Computed properties of Th2BiPTe2 (P-4m2)

Th2BiPTe2 was modelled from ThAsTe (P4/nmm) by replacing 50% of the As by P in an ordered pattern, then replacing As by Bi.

We optimised the atoms and lattice with plane-wave r2SCAN in our DFT code, keeping the symmetry. For comparison we relaxed it with PBEsol (VASP) and the machine-learned potential SevenNet-0.

Computing times, on virtual CPUs of a shared Intel Xeon (Granite Rapids) server
Method | k-points | One run
r2SCAN (our DFT code) | 9×9×4 | 2.3 min on 1 CPU
r2SCAN (VASP) | 9×9×4 | not given
PBEsol (VASP) | 9×9×4 | not given
LAK (VASP) | 9×9×4 | not given
SevenNet-0 | n/a | under 1 s on 1 CPU
One run is the wall time to compute the 6-atom cell from scratch, at fixed geometry with those k-points, plus any analysis of its bands, orbitals and charges, which differs between methods.

The formation energy's elemental references include orthorhombic P. The density of states is a broadened average over interpolated bands, and can be 20% or more from the value at the Fermi level itself.

{"space_group": "P-4m2 (No. 115)", "abc_angstrom": [4.367, 4.367, 9.107], "angles": [90, 90, 90], "sites": [["P", "1a", 0, 0, 0], ["Bi", "1b", 0.5, 0.5, 0], ["Te", "2g", 0.5, 0, 0.3709], ["Th", "2g", 0, 0.5, 0.2552]]}

Property | r2SCAN | PBEsol | SevenNet-0
Formation energy (eV/atom) | −1.156 | −1.012 | −1.008
Volume per atom (Å³) | 28.95 | 27.69 | 28.80
Bulk modulus (GPa) | n/a | n/a | 71
Density of states at E_F (states/eV per atom) | 0.38 | 0.43 | n/a

It has no band gap in r2SCAN, and the states at the Fermi level are mainly Th d and Th f.

At 0 K, SevenNet-0 finds no imaginary vibration in a supercell of 24 atoms.